Relaxed structures: Th2Co17

In Th2Co17, every Co atom was replaced by Fe or Zn. Each began in the structure of Th2Co17, and the atoms and the lattice relaxed within its symmetry.

Th2Fe17 (R-3m), spin-polarized, relaxed in PBEsol:
{"group": "R-3m", "cell": {"a": 8.276, "c": 12.21}, "sites": [["Fe", "6c", 0, 0, 0.095], ["Fe", "9d", 0, 0.5, 0.5], ["Fe", "18f", 0, 0.2877, 0], ["Fe", "18h", 0.0017, 0.5008, 0.8394], ["Th", "6c", 0, 0, 0.3409]]}

Th2Zn17 (R-3m), relaxed in PBEsol:
{"group": "R-3m", "cell": {"a": 8.897, "c": 13.002}, "sites": [["Th", "6c", 0, 0, 0.338], ["Zn", "6c", 0, 0, 0.099], ["Zn", "9d", 0, 0.5, 0.5], ["Zn", "18f", 0, 0.2916, 0], ["Zn", "18h", 0.0067, 0.5033, 0.1531]]}

Th2Zn17 (R-3m), held on the lattice of Th2Co17, relaxed in PBEsol:
{"group": "R-3m", "cell": {"a": 8.243, "c": 11.976}, "sites": [["Th", "6c", 0, 0, 0.3406], ["Zn", "6c", 0, 0, 0.0994], ["Zn", "9d", 0, 0.5, 0.5], ["Zn", "18f", 0, 0.2925, 0], ["Zn", "18h", 0.0043, 0.5022, 0.1518]]}
